Relaxed structures: Ti3Pt2NiSi3

Films of Ti3Pt2NiSi3 with (11-20) faces were cut to different thicknesses. Each has the bulk's composition, and bare surfaces. Indices refer to the conventional cell of the ordered crystal (P3m1). On the cubic axes of the simpler crystal in which Ni and Pt aren't told apart, (11-20) is of the type {110}. The in-plane lattice was held at the bulk's, and all atoms relaxed.

The (11-20) surface of Ti3Pt2NiSi3 (P3m1), 4.1 Å film, relaxed in r2SCAN:
18
Lattice="9.998 0 0 0 7.0617 0 0 0 15.0294" pbc="T T F"
Pt 2.499 3.477 6.492
Ti 5.036 3.552 6.521
Si 3.291 5.88 6.458
Pt 5.769 6.032 6.484
Ti 1.612 1.046 6.592
Si 6.762 1.298 6.605
Ti 8.338 6.026 6.553
Si 0.037 3.294 6.678
Ni 9.148 1.173 6.837
Ni 9.148 4.704 8.192
Ti 1.612 4.577 8.437
Si 6.762 4.828 8.424
Si 0.037 6.825 8.352
Ti 5.036 0.021 8.508
Pt 5.769 2.501 8.546
Ti 8.338 2.495 8.477
Pt 2.499 7.008 8.538
Si 3.291 2.349 8.572

The (11-20) surface of Ti3Pt2NiSi3 (P3m1), 4.1 Å film, relaxed in PBEsol:
18
Lattice="9.953 0 0 0 7.03 0 0 0 15.0294" pbc="T T F"
Pt 2.485 3.469 6.487
Ti 5.004 3.546 6.524
Si 3.279 5.849 6.473
Pt 5.743 6.009 6.487
Ti 1.603 1.049 6.598
Si 6.738 1.279 6.622
Ti 8.302 5.987 6.555
Si 0.038 3.283 6.68
Ni 9.107 1.165 6.823
Ni 9.107 4.68 8.207
Si 0.038 6.798 8.349
Ti 1.603 4.564 8.431
Si 6.738 4.794 8.407
Ti 5.004 0.031 8.505
Pt 5.743 2.494 8.543
Ti 8.302 2.472 8.474
Pt 2.485 6.984 8.543
Si 3.279 2.334 8.556

The (11-20) surface of Ti3Pt2NiSi3 (P3m1), 4.1 Å film, relaxed in r2SCAN+rVV10:
18
Lattice="9.9751 0 0 0 7.0471 0 0 0 15.0294" pbc="T T F"
Pt 2.49 3.475 6.493
Ti 5.025 3.542 6.519
Si 3.282 5.87 6.458
Pt 5.758 6.018 6.486
Ti 8.326 6.002 6.549
Ti 1.609 1.045 6.587
Si 6.746 1.293 6.601
Si 0.031 3.296 6.671
Ni 9.127 1.171 6.827
Ni 9.127 4.695 8.202
Ti 1.609 4.568 8.442
Si 6.746 4.817 8.428
Si 0.031 6.819 8.359
Ti 5.025 0.018 8.511
Pt 5.758 2.495 8.544
Ti 8.326 2.478 8.48
Pt 2.49 6.999 8.537
Si 3.282 2.347 8.572

The (11-20) surface of Ti3Pt2NiSi3 (P3m1), 6.1 Å film, relaxed in r2SCAN:
27
Lattice="9.998 0 0 0 7.0617 0 0 0 17.0587" pbc="T T F"
Ti 5.012 3.498 6.408
Ti 1.536 1.147 6.456
Si 3.387 5.805 6.538
Si 6.858 1.066 6.628
Pt 2.459 3.526 6.595
Si 9.953 3.477 6.579
Pt 5.873 5.872 6.604
Ti 8.465 5.869 6.556
Ni 9.169 1.195 6.688
Pt 2.413 0.079 8.529
Ti 4.93 0.081 8.529
Si 9.906 0.051 8.529
Si 3.298 2.386 8.529
Pt 5.791 2.451 8.529
Ti 8.38 2.456 8.529
Si 6.756 4.731 8.529
Ti 1.471 4.788 8.529
Ni 9.104 4.803 8.529
Si 6.858 1.066 10.43
Ni 9.169 1.195 10.37
Pt 2.459 3.526 10.463
Si 9.953 3.477 10.479
Si 3.387 5.805 10.52
Pt 5.873 5.872 10.455
Ti 8.465 5.869 10.503
Ti 1.536 1.147 10.603
Ti 5.012 3.498 10.651

The (11-20) surface of Ti3Pt2NiSi3 (P3m1), 6.1 Å film, relaxed in PBEsol:
27
Lattice="9.953 0 0 0 7.03 0 0 0 17.0587" pbc="T T F"
Ti 4.977 3.5 6.422
Ti 1.518 1.156 6.471
Si 9.913 3.432 6.61
Pt 2.434 3.517 6.588
Si 3.394 5.752 6.587
Pt 5.85 5.853 6.598
Ti 8.427 5.862 6.566
Si 6.842 1.042 6.667
Ni 9.131 1.191 6.69
Pt 2.407 0.074 8.529
Ti 4.911 0.089 8.529
Si 9.857 0.053 8.529
Si 3.275 2.385 8.529
Pt 5.761 2.44 8.529
Ti 8.33 2.448 8.529
Si 6.721 4.716 8.529
Ti 1.459 4.772 8.529
Ni 9.064 4.775 8.529
Si 6.842 1.042 10.392
Ni 9.131 1.191 10.368
Si 9.913 3.432 10.449
Pt 2.434 3.517 10.47
Si 3.394 5.752 10.472
Pt 5.85 5.853 10.461
Ti 8.427 5.862 10.493
Ti 1.518 1.156 10.587
Ti 4.977 3.5 10.637

The (11-20) surface of Ti3Pt2NiSi3 (P3m1), 6.1 Å film, relaxed in r2SCAN+rVV10:
27
Lattice="9.9751 0 0 0 7.0471 0 0 0 17.0587" pbc="T T F"
Ti 5.004 3.487 6.406
Ti 1.538 1.136 6.452
Si 3.374 5.801 6.533
Si 6.838 1.069 6.627
Pt 2.454 3.519 6.597
Si 9.931 3.467 6.582
Pt 5.858 5.861 6.604
Ti 8.447 5.856 6.555
Ni 9.148 1.192 6.688
Pt 2.408 0.08 8.529
Ti 4.919 0.08 8.529
Si 9.882 0.053 8.529
Si 3.289 2.383 8.529
Pt 5.777 2.448 8.529
Ti 8.361 2.451 8.529
Si 6.739 4.724 8.529
Ti 1.469 4.778 8.529
Ni 9.083 4.793 8.529
Si 6.838 1.069 10.432
Ni 9.148 1.192 10.37
Pt 2.454 3.519 10.462
Si 9.931 3.467 10.477
Si 3.374 5.801 10.525
Pt 5.858 5.861 10.455
Ti 8.447 5.856 10.503
Ti 1.538 1.136 10.607
Ti 5.004 3.487 10.653

The (11-20) surface of Ti3Pt2NiSi3 (P3m1), 8.1 Å film, relaxed in r2SCAN:
36
Lattice="9.998 0 0 0 7.0617 0 0 0 19.0881" pbc="T T F"
Ti 4.998 3.511 6.391
Ti 1.546 1.136 6.461
Si 3.387 5.809 6.521
Pt 2.454 3.527 6.562
Si 9.95 3.457 6.605
Ti 8.479 5.839 6.582
Pt 5.881 5.862 6.586
Si 6.894 1.028 6.666
Ni 9.181 1.185 6.712
Pt 2.439 0.045 8.526
Ti 4.959 0.048 8.519
Si 9.917 0.036 8.529
Si 3.304 2.383 8.489
Pt 5.816 2.418 8.492
Si 6.751 4.732 8.519
Ti 1.504 4.755 8.524
Ti 8.391 2.428 8.563
Ni 9.13 4.764 8.563
Ni 9.13 1.233 10.525
Ti 8.391 5.959 10.525
Ti 1.504 1.224 10.564
Si 6.751 1.202 10.569
Pt 2.439 3.576 10.562
Ti 4.959 3.579 10.569
Si 9.917 3.567 10.559
Si 3.304 5.913 10.599
Pt 5.816 5.949 10.597
Si 6.894 4.559 12.422
Ni 9.181 4.716 12.376
Pt 5.881 2.331 12.502
Ti 8.479 2.309 12.507
Si 9.95 6.988 12.483
Pt 2.454 7.058 12.526
Si 3.387 2.278 12.567
Ti 1.546 4.666 12.627
Ti 4.998 7.042 12.697

The (11-20) surface of Ti3Pt2NiSi3 (P3m1), 8.1 Å film, relaxed in PBEsol:
36
Lattice="9.953 0 0 0 7.03 0 0 0 19.0881" pbc="T T F"
Ti 4.966 3.503 6.404
Ti 1.537 1.135 6.477
Si 3.378 5.777 6.547
Si 9.911 3.428 6.632
Pt 2.435 3.515 6.565
Pt 5.853 5.836 6.592
Ti 8.438 5.824 6.596
Si 6.868 1.014 6.698
Ni 9.143 1.177 6.722
Pt 2.43 0.044 8.527
Ti 4.939 0.047 8.527
Si 9.871 0.034 8.541
Si 3.287 2.377 8.495
Pt 5.79 2.408 8.491
Ti 1.5 4.735 8.532
Si 6.721 4.715 8.528
Ti 8.351 2.416 8.572
Ni 9.09 4.739 8.566
Ni 9.09 1.224 10.523
Si 9.871 3.549 10.548
Ti 8.351 5.931 10.516
Ti 1.5 1.22 10.556
Si 6.721 1.2 10.56
Pt 2.43 3.559 10.561
Ti 4.939 3.562 10.561
Si 3.287 5.892 10.593
Pt 5.79 5.923 10.598
Si 6.868 4.529 12.391
Ni 9.143 4.692 12.367
Pt 2.435 0 12.523
Si 3.378 2.262 12.541
Pt 5.853 2.321 12.496
Ti 8.438 2.309 12.492
Si 9.911 6.943 12.456
Ti 1.537 4.65 12.611
Ti 4.966 7.018 12.685

The (11-20) surface of Ti3Pt2NiSi3 (P3m1), 8.1 Å film, relaxed in r2SCAN+rVV10:
36
Lattice="9.9751 0 0 0 7.0471 0 0 0 19.0881" pbc="T T F"
Ti 4.993 3.496 6.39
Ti 1.547 1.127 6.461
Si 3.377 5.798 6.523
Si 9.928 3.449 6.608
Pt 2.449 3.518 6.565
Ti 8.461 5.828 6.582
Pt 5.866 5.85 6.588
Si 6.875 1.031 6.664
Ni 9.16 1.182 6.714
Pt 2.432 0.046 8.529
Ti 4.948 0.048 8.52
Si 9.892 0.038 8.532
Si 3.295 2.379 8.492
Pt 5.802 2.415 8.496
Ti 1.501 4.745 8.524
Si 6.734 4.725 8.521
Ti 8.372 2.423 8.565
Ni 9.108 4.755 8.565
Ni 9.108 1.231 10.523
Ti 8.372 5.947 10.523
Ti 1.501 1.221 10.564
Si 6.734 1.201 10.567
Pt 2.432 3.569 10.559
Ti 4.948 3.572 10.568
Si 9.892 3.561 10.557
Si 3.295 5.903 10.596
Pt 5.802 5.938 10.593
Si 6.875 4.555 12.424
Ni 9.16 4.706 12.375
Pt 5.866 2.327 12.5
Ti 8.461 2.304 12.506
Pt 2.449 7.042 12.523
Si 9.928 6.973 12.48
Si 3.377 2.274 12.565
Ti 1.547 4.651 12.627
Ti 4.993 7.019 12.698
